Relaxed structures: FeSi

In FeSi, one Si atom in 16 was replaced by In or Bi. All runs used one cell of 32 atoms, in which the atoms and the lattice relaxed.

In substituting for Si in FeSi (P213), 1 in 16, spin-polarized, relaxed in PBEsol:
{"group": "R3", "cell": {"a": 12.524, "c": 7.755}, "sites": [["Fe", "3a", 0, 0, 0.0942], ["Fe", "9b", 0.0014, 0.5023, 0.1157], ["Fe", "9b", 0.0063, 0.6271, 0.6297], ["Fe", "9b", 0.0083, 0.1358, 0.6419], ["Fe", "9b", 0.0378, 0.2138, 0.9609], ["Fe", "9b", 0.1698, 0.4564, 0.9564], ["In", "3a", 0, 0, 0.4075], ["Si", "9b", 0.0001, 0.5011, 0.4079], ["Si", "9b", 0.0527, 0.357, 0.1944], ["Si", "9b", 0.0544, 0.8566, 0.1923], ["Si", "9b", 0.137, 0.1151, 0.8649], ["Si", "9b", 0.1441, 0.6996, 0.2018]]}

Bi substituting for Si in FeSi (P213), 1 in 16, spin-polarized, relaxed in PBEsol:
{"group": "R3", "cell": {"a": 12.59, "c": 7.764}, "sites": [["Bi", "3a", 0, 0, 0.4113], ["Fe", "3a", 0, 0, 0.0957], ["Fe", "9b", 0.0025, 0.5042, 0.1164], ["Fe", "9b", 0.0057, 0.1367, 0.6405], ["Fe", "9b", 0.0065, 0.6246, 0.6303], ["Fe", "9b", 0.0368, 0.2131, 0.9604], ["Fe", "9b", 0.1694, 0.4572, 0.9561], ["Si", "9b", 0.0001, 0.4997, 0.4082], ["Si", "9b", 0.0513, 0.3567, 0.193], ["Si", "9b", 0.0559, 0.8544, 0.1874], ["Si", "9b", 0.1375, 0.1154, 0.8645], ["Si", "9b", 0.1394, 0.7003, 0.2075]]}
